Relaxed structures: Ti2Cu3Si

Films of Ti2Cu3Si with (10-10) faces were cut to different thicknesses. Each has the bulk's composition, and bare surfaces. Indices refer to the conventional cell of the ordered crystal (P63/mmc). The in-plane lattice was held at the bulk's, and all atoms relaxed.

Ti2Cu3Si (P63/mmc), spin-polarized, relaxed in r2SCAN:
{"group": "P6_3/mmc", "cell": {"a": 4.866, "c": 7.76}, "sites": [["Cu", "6h", 0.1693, 0.3385, 0.75], ["Si", "2a", 0, 0, 0], ["Ti", "4f", "1/3", "2/3", 0.0602]]}

The (10-10) surface of Ti2Cu3Si (P63/mmc), 4.2 Å film, spin-polarized, relaxed in PBEsol:
12
Lattice="4.8427 0 0 0 7.7058 0 0 0 15.8465" pbc="T T F"
Cu 2.421 1.926 6.503
Ti 0 0.476 6.743
Ti 0 3.377 6.743
Cu 1.178 5.779 7.161
Cu 3.665 5.779 7.161
Si 2.421 0 7.923
Si 2.421 3.853 7.923
Cu 1.178 1.926 8.685
Cu 3.665 1.926 8.685
Ti 0 4.329 9.104
Ti 0 7.23 9.104
Cu 2.421 5.779 9.344

The (10-10) surface of Ti2Cu3Si (P63/mmc), 4.2 Å film, spin-polarized, relaxed in r2SCAN (doubtful):
12
Lattice="4.8658 0 0 0 7.7598 0 0 0 15.8465" pbc="T T F"
Cu 2.433 1.94 6.494
Ti 0 0.502 6.714
Ti 0 3.378 6.714
Cu 1.181 5.82 7.176
Cu 3.685 5.82 7.176
Si 2.433 0 7.923
Si 2.433 3.88 7.923
Cu 1.181 1.94 8.671
Cu 3.685 1.94 8.671
Ti 0 4.382 9.133
Ti 0 7.258 9.133
Cu 2.433 5.82 9.352

The (10-10) surface of Ti2Cu3Si (P63/mmc), 8.4 Å film, spin-polarized, relaxed in PBEsol:
24
Lattice="4.8427 0 0 0 7.7058 0 0 0 20.0404" pbc="T T F"
Cu 2.421 1.926 6.5
Ti 0 0.512 6.694
Ti 0 3.341 6.694
Cu 1.167 5.779 7.204
Cu 3.676 5.779 7.204
Si 2.421 3.859 7.911
Si 2.421 7.7 7.911
Cu 1.199 1.926 8.667
Cu 3.644 1.926 8.667
Ti 0 4.286 9.288
Cu 2.421 5.779 9.336
Ti 0 7.273 9.288
Cu 0 1.926 10.704
Ti 2.421 0.433 10.753
Ti 2.421 3.42 10.753
Cu 1.223 5.779 11.374
Cu 3.62 5.779 11.374
Si 0 0.006 12.13
Si 0 3.847 12.13
Cu 1.255 1.926 12.836
Cu 3.588 1.926 12.836
Ti 2.421 4.365 13.346
Ti 2.421 7.194 13.346
Cu 0 5.779 13.54

The (10-10) surface of Ti2Cu3Si (P63/mmc), 8.4 Å film, spin-polarized, relaxed in r2SCAN:
24
Lattice="4.8658 0 0 0 7.7598 0 0 0 20.0404" pbc="T T F"
Cu 2.433 1.94 6.51
Ti 0 0.511 6.679
Ti 0 3.369 6.679
Cu 1.173 5.82 7.188
Cu 3.693 5.82 7.188
Si 2.433 3.891 7.886
Si 2.433 7.749 7.886
Cu 1.206 1.94 8.666
Cu 3.66 1.94 8.666
Ti 0 4.321 9.285
Cu 2.433 5.82 9.324
Ti 0 7.319 9.285
Cu 0 1.94 10.717
Ti 2.433 0.441 10.755
Ti 2.433 3.439 10.755
Cu 1.227 5.82 11.375
Cu 3.639 5.82 11.375
Si 0 0.011 12.154
Si 0 3.869 12.154
Cu 1.26 1.94 12.852
Cu 3.606 1.94 12.852
Ti 2.433 4.391 13.361
Ti 2.433 7.249 13.361
Cu 0 5.82 13.531

The (10-10) surface of Ti2Cu3Si (P63/mmc), 12.6 Å film, spin-polarized, relaxed in PBEsol:
36
Lattice="4.8427 0 0 0 7.7058 0 0 0 24.2342" pbc="T T F"
Cu 2.421 1.926 6.488
Ti 0 0.515 6.685
Ti 0 3.338 6.685
Cu 1.167 5.779 7.213
Cu 3.676 5.779 7.213
Si 2.421 3.859 7.914
Si 2.421 7.7 7.914
Cu 1.197 1.926 8.657
Cu 3.646 1.926 8.657
Ti 0 4.292 9.281
Ti 0 7.267 9.281
Cu 2.421 5.779 9.35
Ti 2.421 0.455 10.721
Cu 0 1.926 10.707
Ti 2.421 3.398 10.721
Cu 1.229 5.779 11.397
Cu 3.614 5.779 11.397
Si 0 0 12.117
Si 0 3.853 12.117
Cu 1.229 1.926 12.837
Cu 3.614 1.926 12.837
Ti 2.421 4.307 13.513
Cu 0 5.779 13.527
Ti 2.421 7.251 13.513
Cu 2.421 1.926 14.884
Ti 0 0.439 14.954
Ti 0 3.414 14.954
Cu 1.197 5.779 15.577
Cu 3.646 5.779 15.577
Si 2.421 0.006 16.321
Si 2.421 3.847 16.321
Cu 1.167 1.926 17.022
Cu 3.676 1.926 17.022
Ti 0 4.368 17.549
Ti 0 7.191 17.549
Cu 2.421 5.779 17.746

The (10-10) surface of Ti2Cu3Si (P63/mmc), 12.6 Å film, spin-polarized, relaxed in r2SCAN:
36
Lattice="4.8658 0 0 0 7.7598 0 0 0 24.2342" pbc="T T F"
Cu 2.433 1.94 6.492
Ti 0 0.514 6.665
Ti 0 3.366 6.665
Cu 1.173 5.82 7.19
Cu 3.693 5.82 7.19
Si 2.433 3.891 7.88
Si 2.433 7.749 7.88
Cu 1.204 1.94 8.647
Cu 3.661 1.94 8.647
Ti 0 4.326 9.271
Cu 2.433 5.82 9.331
Ti 0 7.314 9.271
Ti 2.433 0.46 10.716
Cu 0 1.94 10.709
Ti 2.433 3.42 10.716
Cu 1.233 5.82 11.393
Cu 3.633 5.82 11.393
Si 0 0 12.117
Si 0 3.88 12.117
Cu 1.233 1.94 12.841
Cu 3.633 1.94 12.841
Ti 2.433 4.34 13.518
Cu 0 5.82 13.526
Ti 2.433 7.3 13.518
Cu 2.433 1.94 14.903
Ti 0 0.446 14.963
Ti 0 3.434 14.963
Cu 1.204 5.82 15.587
Cu 3.661 5.82 15.587
Si 2.433 0.011 16.354
Si 2.433 3.869 16.354
Cu 1.173 1.94 17.044
Cu 3.693 1.94 17.044
Ti 0 4.393 17.569
Ti 0 7.246 17.569
Cu 2.433 5.82 17.742
